Relaxed structures: RhCo

Films of RhCo with (11-20) faces were cut to different thicknesses. Each has the bulk's composition, and bare surfaces. Indices refer to the conventional cell of the ordered crystal (R-3m). On the cubic axes of the simpler crystal in which Co and Rh aren't told apart, (11-20) is of the type {110}. The in-plane lattice was held at the bulk's, and all atoms relaxed.

RhCo (R-3m), spin-polarized, relaxed in PBEsol (GPAW):
{"group": "R-3m", "cell": {"a": 2.613, "c": 12.524}, "sites": [["Co", "3b", 0, 0, 0.5], ["Rh", "3a", 0, 0, 0]]}

The (11-20) surface of RhCo (R-3m), 5.2 Å film, spin-polarized, relaxed in PBEsol (GPAW):
8
Lattice="4.4388 -0.0001 0 -1.5379 4.2562 0 0 0 16.9062" pbc="T T F"
Rh -0.769 2.128 6.523
Co 2.219 0 6.748
Co 1.45 2.128 7.737
Rh 0 0 7.77
Rh -0.769 2.128 9.136
Co 2.219 0 9.17
Co 1.45 2.128 10.158
Rh 0 0 10.383

The (11-20) surface of RhCo (R-3m), 6.5 Å film, spin-polarized, relaxed in PBEsol (GPAW):
10
Lattice="4.4388 -0.0001 0 -1.5379 4.2562 0 0 0 18.2083" pbc="T T F"
Rh -0.769 2.128 6.548
Co 2.219 0 6.728
Rh 0 0 7.748
Co 1.45 2.128 7.801
Co 2.219 0 9.104
Rh -0.769 2.128 9.104
Co 1.45 2.128 10.407
Rh 0 0 10.46
Co 2.219 0 11.48
Rh -0.769 2.128 11.66

The (11-20) surface of RhCo (R-3m), 7.8 Å film, spin-polarized, relaxed in PBEsol (GPAW):
12
Lattice="4.4388 -0.0001 0 -1.5379 4.2562 0 0 0 19.5103" pbc="T T F"
Rh -0.769 2.128 6.535
Co 2.219 0 6.767
Rh 0 0 7.773
Co 1.45 2.128 7.759
Co 2.219 0 9.147
Rh -0.769 2.128 9.08
Rh 0 0 10.431
Co 1.45 2.128 10.364
Rh -0.769 2.128 11.738
Co 2.219 0 11.751
Co 1.45 2.128 12.744
Rh 0 0 12.976

The (11-20) surface of RhCo (R-3m), 9.1 Å film, spin-polarized, relaxed in PBEsol (GPAW):
14
Lattice="4.4388 -0.0001 0 -1.5379 4.2562 0 0 0 20.8124" pbc="T T F"
Rh -0.769 2.128 6.524
Co 2.219 0 6.749
Rh 0 0 7.758
Co 1.45 2.128 7.776
Co 2.219 0 9.116
Rh -0.769 2.128 9.095
Rh 0 0 10.406
Co 1.45 2.128 10.406
Co 2.219 0 11.696
Rh -0.769 2.128 11.718
Co 1.45 2.128 13.037
Rh 0 0 13.054
Co 2.219 0 14.064
Rh -0.769 2.128 14.288
